Computed properties of NbW2Mo2 (C2/m)

The starting structure is that of W (Im-3m), with 1/5 of the W replaced by Nb and 2/5 of the W replaced by Mo in one ordered arrangement.

How was it computed?
PBE: plane-wave DFT (VASP), gave the structure
MACE-MPA-0: machine-learned potential, relaxed for itself

Computing times, on virtual CPUs of a shared server
Method | k-points | One run
PBE (VASP) | 9×9×14 | 3.3 min on 6 CPUs
MACE-MPA-0 | n/a | under 1 s on 1 CPU
One run is the wall time to compute the 5-atom cell from scratch, at fixed geometry with those k-points, plus any analysis of its bands, orbitals and charges, which differs between methods.

The density of states is a broadened average over interpolated bands, and can be 20% or more from the value at the Fermi level itself.

What does the calculation predict?
Property | Method and value
Formation energy (eV/atom) | PBE gives −0.058, MACE-MPA-0 gives −0.056
Volume per atom (Å³) | PBE gives 16.34, MACE-MPA-0 gives 16.30
Bulk modulus (GPa) | MACE-MPA-0 gives 313
Density of states at E_F (states/eV per atom) | PBE gives 0.47

It has no band gap in PBE, and the states at the Fermi level are mainly Mo d and W d.

What is known of its stability?
At 0 K, MACE-MPA-0 finds no imaginary vibration in a supercell of 80 atoms.

Where are the atoms?
The crystal is monoclinic, C2/m (No. 12), with a = 13.210 Å, b = 4.515 Å, c = 2.767 Å, β = 98.1°. Its sites are Nb 2b (0, 1/2, 0); Mo 4i (0.1018, 0, 0.400); W 4i (0.2991, 0, 0.206).